Relaxed structures: Sn2Ge4SeTe5

One point defect at a time was put into Sn2Ge4SeTe5: Sn vacancy (next to 1 Se and 5 Te); Te vacancy (site 3 of 5); Te vacancy (site 5 of 5). The perfect cell has 24 atoms. Its lattice was held, and the atoms relaxed.

Sn2Ge4SeTe5 (P1), relaxed in PBEsol (our DFT code):
24
Lattice="0 8.4371 0 2.4271 -4.2185 -7.1071 -10.9078 -2.1093 0.0043" pbc="T T T"
Sn -8.427 -2.113 -7.032
Sn -8.427 2.105 -7.032
Te -3.744 -2.091 -5.279
Te -3.744 2.128 -5.279
Te 0.001 0.022 -5.1
Te 0.001 4.241 -5.1
Te -7.163 -4.221 -4.945
Te -7.163 -0.002 -4.945
Ge -9.686 -0.017 -3.559
Ge -9.686 4.202 -3.559
Ge -6.01 -2.132 -3.477
Sn -2.542 0.004 -3.53
Ge -6.01 2.087 -3.477
Sn -2.542 4.222 -3.53
Te -8.375 -2.085 -1.648
Te -8.375 2.134 -1.648
Te -1.267 2.118 -1.557
Te -1.267 6.337 -1.557
Se -4.855 0.009 -1.398
Se -4.855 4.227 -1.398
Ge -7.154 -0.002 -0.121
Ge -3.784 2.069 -0.07
Ge -7.154 4.217 -0.121
Ge -3.784 6.287 -0.07

Sn2Ge4SeTe5 (P1), relaxed in LDA (CP2K):
24
Lattice="0 8.3876 0 2.4172 -4.1938 -7.1254 -10.8416 -2.0969 0.0117" pbc="T T T"
Sn -8.373 -2.102 -7.061
Sn -8.373 2.092 -7.061
Te -3.715 -2.083 -5.241
Te -3.715 2.11 -5.241
Te 0.004 0.02 -5.098
Te 0.004 4.214 -5.098
Te -7.133 -4.196 -4.946
Te -7.133 -0.002 -4.946
Ge 1.219 -2.108 -3.592
Sn -2.51 0.002 -3.552
Ge 1.219 2.086 -3.592
Sn -2.51 4.196 -3.552
Ge -5.966 -2.119 -3.5
Ge -5.966 2.075 -3.5
Te -8.33 -2.077 -1.611
Te -8.33 2.117 -1.611
Te -1.268 2.103 -1.535
Te -1.268 6.297 -1.535
Se -4.828 0.011 -1.403
Se -4.828 4.205 -1.403
Ge -7.101 0.001 -0.134
Ge -3.757 2.063 -0.1
Ge -7.101 4.195 -0.134
Ge -3.757 6.257 -0.1

A neutral Sn vacancy (next to 1 Se and 5 Te) in Sn2Ge4SeTe5 (P1), 24-atom cell, relaxed in PBEsol (our DFT code):
23
Lattice="0 8.4371 0 2.4271 -4.2185 -7.1071 -10.9078 -2.1093 0.0043" pbc="T T T"
Sn -8.383 -2.128 -7.089
Sn 2.228 4.185 -7.06
Ge -4.604 0.064 -6.937
Te -3.662 -2.145 -5.232
Te -3.603 2.222 -5.212
Te 0.043 0.03 -5.126
Te -0.029 4.223 -5.073
Te -7.152 -4.236 -5.009
Te -7.184 0.012 -4.997
Sn -2.51 -0.001 -3.575
Ge 1.21 6.257 -3.615
Ge -9.705 0.055 -3.468
Ge -5.97 2.059 -3.527
Ge -6.099 -2.118 -3.44
Te -1.27 2.168 -1.657
Te -1.295 6.239 -1.668
Te -8.369 -2.1 -1.625
Te -8.319 2.166 -1.644
Se -4.844 0.012 -1.459
Se -4.89 4.23 -1.337
Ge -7.164 -0.029 -0.173
Ge -3.787 6.235 -0.077
Ge -3.86 2.129 -0.017

A neutral Sn vacancy (next to 1 Se and 5 Te) in Sn2Ge4SeTe5 (P1), 24-atom cell, relaxed in LDA (CP2K):
23
Lattice="0 8.3876 0 2.4172 -4.1938 -7.1254 -10.8416 -2.0969 0.0117" pbc="T T T"
Sn 2.205 4.169 -7.086
Ge -4.548 0.049 -6.945
Te -3.637 -2.147 -5.185
Te -3.59 2.208 -5.181
Te 0.042 0.026 -5.117
Te -0.026 4.194 -5.081
Te -7.122 -4.201 -5.008
Te -7.156 0.014 -4.993
Sn -2.479 -0.001 -3.617
Ge -5.914 2.067 -3.567
Ge 1.218 6.228 -3.649
Ge -6.042 -2.099 -3.475
Ge -9.608 0.048 -3.5
Te -8.326 -2.097 -1.588
Te -8.281 2.149 -1.606
Te -1.307 2.148 -1.625
Te -1.315 6.216 -1.636
Se -4.815 0.005 -1.458
Se -4.861 4.198 -1.325
Ge -7.108 -0.03 -0.201
Ge -3.812 2.109 -0.055
Ge -3.758 6.218 -0.109
Sn -10.741 2.08 -0.005

A neutral Te vacancy (site 3 of 5) in Sn2Ge4SeTe5 (P1), 24-atom cell, relaxed in PBEsol (our DFT code):
23
Lattice="0 8.4371 0 2.4271 -4.2185 -7.1071 -10.9078 -2.1093 0.0043" pbc="T T T"
Sn -8.493 2.026 -7.055
Sn -8.496 -2 -7.043
Te -3.656 -2.116 -5.207
Te -0.014 0.015 -5.072
Te -0.016 4.198 -5.054
Te -7.11 -4.247 -4.971
Te -7.094 0.021 -4.923
Sn -2.766 3.837 -3.699
Ge -9.659 -4.203 -3.571
Sn -2.768 0.336 -3.643
Ge -6.008 -2.137 -3.46
Ge 1.195 2.08 -3.544
Ge -5.915 2.142 -3.398
Te -1.398 6.337 -1.733
Te -8.342 -2.111 -1.607
Te -8.256 2.121 -1.619
Te -1.216 2.126 -1.555
Se -4.796 0.008 -1.379
Se -4.815 4.204 -1.398
Ge -7.111 0.028 -0.05
Ge -7.13 4.19 -0.053
Ge -3.7 6.348 -0.078
Ge -3.799 2.108 -0.038

A neutral Te vacancy (site 3 of 5) in Sn2Ge4SeTe5 (P1), 24-atom cell, relaxed in LDA (CP2K):
23
Lattice="0 8.3876 0 2.4172 -4.1938 -7.1254 -10.8416 -2.0969 0.0117" pbc="T T T"
Sn -8.416 -1.991 -7.083
Sn 2.395 4.123 -7.095
Te -3.65 -2.107 -5.169
Te 0.009 0.018 -5.077
Te -7.094 -4.211 -4.964
Te -0.027 4.171 -5.043
Te -7.062 0.04 -4.915
Sn -2.678 0.289 -3.674
Sn -2.761 3.777 -3.746
Ge -9.607 -4.195 -3.575
Ge -9.621 -0.017 -3.558
Ge -5.962 -2.117 -3.488
Ge -5.884 2.145 -3.425
Te -1.396 6.305 -1.705
Te -8.309 -2.1 -1.565
Te -8.199 2.108 -1.6
Te -1.233 2.135 -1.517
Se -4.778 0.013 -1.382
Se -4.788 4.195 -1.386
Ge -7.04 -0.006 -0.066
Ge -3.763 2.099 -0.061
Ge -7.062 4.178 -0.063
Ge -3.712 6.312 -0.082

A neutral Te vacancy (site 5 of 5) in Sn2Ge4SeTe5 (P1), 24-atom cell, relaxed in PBEsol (our DFT code):
23
Lattice="0 8.4371 0 2.4271 -4.2185 -7.1071 -10.9078 -2.1093 0.0043" pbc="T T T"
Ge -1.366 -2.441 -7.031
Sn -8.143 -2.114 -6.959
Ge -4.84 -0.113 -6.885
Sn -8.141 2.318 -6.428
Te -3.607 -2.179 -5.368
Te -3.682 2.122 -5.331
Te 0.005 4.17 -5.253
Te 0.077 -0.034 -5.221
Te -7 -0.034 -5.095
Ge -7.563 3.647 -3.971
Ge 0.84 -2.163 -3.711
Sn -2.46 0.022 -3.571
Ge -6.126 -2.742 -3.293
Ge -9.671 -0.16 -3.341
Sn -2.492 4.175 -3.223
Te -8.15 2.077 -1.811
Te -8.29 -2.111 -1.696
Te -1.075 2.035 -1.699
Se -4.784 -0.159 -1.451
Se -4.789 4.347 -1.543
Te -0.906 6.32 -1.546
Ge -7.015 -0.067 -0.246
Ge -3.915 6.286 -0.027

A neutral Te vacancy (site 5 of 5) in Sn2Ge4SeTe5 (P1), 24-atom cell, relaxed in LDA (CP2K):
23
Lattice="0 8.3876 0 2.4172 -4.1938 -7.1254 -10.8416 -2.0969 0.0117" pbc="T T T"
Ge -1.366 -2.438 -7.042
Sn -8.103 -2.071 -7.014
Ge -4.798 -0.116 -6.878
Sn -8.064 2.324 -6.388
Te -3.582 -2.172 -5.372
Te -3.652 2.113 -5.336
Te 0.025 4.149 -5.268
Te 0.089 -0.037 -5.214
Te -6.958 -0.043 -5.13
Ge -7.518 3.62 -3.958
Ge 0.843 -2.155 -3.718
Sn -2.443 0.032 -3.618
Ge -6.098 -2.749 -3.29
Ge -9.639 -0.168 -3.325
Sn -2.461 4.15 -3.208
Te -8.097 2.063 -1.794
Te -8.236 -2.097 -1.688
Te -1.086 2.019 -1.705
Se -4.741 4.323 -1.559
Te -0.921 6.3 -1.56
Se -4.746 -0.16 -1.447
Ge -6.965 -0.069 -0.271
Ge -3.895 6.248 -0.045
